Relaxed structures: Sn2Si3

In Sn2Si3, one Sn atom in 12 (next to 1 Si and 3 Sn) was replaced by Al, P or Sb. All runs used one cell of 30 atoms, in which the atoms and the lattice relaxed.

Sn2Si3 (C2/m), relaxed in PBEsol:
{"group": "C2/m", "cell": {"a": 7.15, "b": 4.129, "c": 17.292, "beta": 97.91}, "sites": [["Si", "4i", 0.0229, 0.5, 0.5687], ["Si", "4i", 0.1314, 0, 0.394], ["Si", "4i", 0.2293, 0.5, 0.1878], ["Sn", "4i", 0.0807, 0, 0.242], ["Sn", "4i", 0.1794, 0.5, 0.0381]]}

Al substituting for Sn (next to 1 Si and 3 Sn) in Sn2Si3 (C2/m), 1 in 12, relaxed in PBEsol:
30
Lattice="-0.0004 7.093 0.0001 6.1422 3.5462 0.0002 -2.0478 -1.1823 -17.1789" pbc="T T T"
Sn -1.89 3.638 -16.55
Sn 1.889 3.636 -16.549
Sn -0.002 6.911 -16.549
Si -0.001 0.004 -13.996
Si 2.051 3.544 -13.996
Si 4.091 7.091 -13.996
Sn -0.001 2.371 -13.043
Sn 2.041 5.907 -13.045
Sn 4.1 9.453 -13.042
Si 0 2.361 -10.439
Si 4.092 2.365 -10.439
Si 2.049 5.912 -10.442
Si 0 4.729 -9.766
Si 4.093 4.729 -9.763
Si 2.047 8.274 -9.763
Si 0.001 4.729 -7.409
Si 4.093 4.729 -7.407
Si 2.047 8.274 -7.407
Si -0.003 0.001 -6.731
Si 2.047 3.543 -6.73
Si 4.098 7.095 -6.731
Sn 2.047 3.548 -4.127
Sn 0.001 7.092 -4.127
Sn 4.094 7.092 -4.128
Si 0 2.364 -3.173
Si 4.094 2.364 -3.173
Si 2.048 5.911 -3.182
Al 2.048 5.911 -0.771
Sn -0.001 2.365 -0.603
Sn 4.095 2.364 -0.603

P substituting for Sn (next to 1 Si and 3 Sn) in Sn2Si3 (C2/m), 1 in 12, relaxed in PBEsol:
30
Lattice="0.0008 7.1155 -0.0022 6.1634 3.5585 -0.0044 -2.0454 -1.1809 -16.9458" pbc="T T T"
Sn -1.94 3.623 -16.393
Sn 1.958 3.625 -16.398
Sn 0.01 6.998 -16.398
Si 2.029 3.582 -13.822
Si 0.009 7.082 -13.822
Si 4.14 7.134 -13.823
Sn 0.006 2.355 -12.888
Sn 4.097 2.386 -12.89
Sn 2.078 5.943 -12.873
Si 0.004 2.365 -10.283
Si 4.104 2.379 -10.286
Si 2.066 5.936 -10.263
Si -0.003 4.742 -9.652
Si 2.058 1.197 -9.631
Si 4.12 4.742 -9.633
Si 2.06 1.199 -7.28
Si -0.003 4.742 -7.294
Si 4.123 4.742 -7.282
Si 4.093 7.107 -6.652
Si 2.06 3.59 -6.649
Si 0.031 7.104 -6.649
Sn 2.058 3.614 -4.043
Sn 0.051 7.09 -4.043
Sn 4.07 7.093 -4.047
Si 0.005 2.373 -3.207
Si 4.113 2.376 -3.209
Si 2.062 5.934 -2.93
Sn 0 2.372 -0.669
Sn 4.109 2.372 -0.671
P 2.053 5.929 -0.597

Sb substituting for Sn (next to 1 Si and 3 Sn) in Sn2Si3 (C2/m), 1 in 12, relaxed in PBEsol:
30
Lattice="0.0009 7.1583 -0.0001 6.2006 3.5799 -0.0002 -2.0664 -1.1931 -17.1076" pbc="T T T"
Sn 0.001 0.05 -16.446
Sn 2.111 3.555 -16.446
Sn 4.093 7.135 -16.447
Si 2.055 3.587 -13.878
Si 0.001 7.144 -13.878
Si 4.146 7.165 -13.879
Sn 0 2.377 -12.956
Sn 4.126 2.391 -12.956
Sn 2.076 5.971 -12.954
Si 0 2.384 -10.35
Si 4.132 2.387 -10.35
Si 2.069 5.966 -10.347
Si 2.067 1.195 -9.727
Si 0 4.772 -9.733
Si 4.135 4.772 -9.727
Si 2.067 1.194 -7.375
Si 0 4.772 -7.378
Si 4.135 4.772 -7.375
Si 2.068 3.586 -6.758
Si 0.007 7.155 -6.758
Si 4.13 7.156 -6.759
Sn -0.004 0.001 -4.153
Sn 2.066 3.576 -4.153
Sn 4.138 7.161 -4.154
Si 0 2.386 -3.235
Si 4.133 2.387 -3.235
Si 2.068 5.966 -3.23
Sn 0.001 2.386 -0.677
Sn 4.134 2.387 -0.677
Sb 2.068 5.966 -0.628
